Monoclinic Zr3NbBi from first principles

The starting structure is a calculated one from the Alexandria database (agm003727096).

Method
Structure relaxed by r2SCAN in our DFT code. Also run on that structure: the hybrid HSE06 (our DFT code). Relaxed separately: PBEsol (our DFT code) and the machine-learned potential SevenNet-0.

Computing times, on virtual CPUs of a shared AMD EPYC server
Method | k-points | One run
r2SCAN (our DFT code) | 9×9×3 | 2.3 min on 1 CPU
r2SCAN (VASP) | 9×9×3 | not given
PBEsol (our DFT code) | 9×9×3 | 90 s on 1 CPU
r2SCAN+SOC (our DFT code) | 9×9×3 | 92 s on 4 CPUs
OFR2 (VASP) | 9×9×3 | not given
HSE06 (our DFT code) | 9×9×3 | 1.7 min on 8 CPUs
HSEsol (our DFT code) | 9×9×3 | 85 s on 8 CPUs
SevenNet-0 | n/a | under 1 s on 1 CPU
One run is the wall time to compute the 10-atom cell from scratch, at fixed geometry with those k-points, plus any analysis of its bands, orbitals and charges, which differs between methods.

HSE06 tends to make a metal's bands too wide and its moments too large, so a GGA is often nearer to measurement. The density of states is a broadened average over interpolated bands, and can be 20% or more from the value at the Fermi level itself.

Structure
The crystal is monoclinic (C2/m). Its primitive cell in POSCAR format:
Zr3NbBi
1.0
5.5704 -1.8479 -0.0151
5.5704 1.8479 -0.0151
-0.8446 0 11.1151
Zr Nb Bi
6 2 2
Direct
0.0343 0.0343 0.3547
0.9657 0.9657 0.6453
0.2508 0.2508 0.7206
0.7492 0.7492 0.2794
0.4317 0.4317 0.1325
0.5683 0.5683 0.8675
0.3387 0.3387 0.4676
0.6613 0.6613 0.5324
0.1404 0.1404 0.087
0.8596 0.8596 0.913

Properties
Property | r2SCAN | HSE06 | PBEsol | SevenNet-0
Formation energy (eV/atom) | −0.173 | n/a | −0.165 | −0.099
Volume per atom (Å³) | 22.88 | n/a | 21.98 | 23.30
Bulk modulus (GPa) | n/a | n/a | 106 | 95
Density of states at E_F (states/eV per atom) | 0.79 | 0.53 | 0.95 | n/a
Shear modulus (GPa) | n/a | n/a | 44 | 17
Debye temperature from elasticity (K) | n/a | n/a | 267 | 171
Highest phonon at Γ (cm⁻¹) | n/a | n/a | 207 | 153

It has no band gap in r2SCAN, and the states at the Fermi level are mainly Zr d and Nb d. It has none in HSE06 or HSEsol either.

Stability
At 0 K, PBEsol finds no imaginary vibration at the zone centre.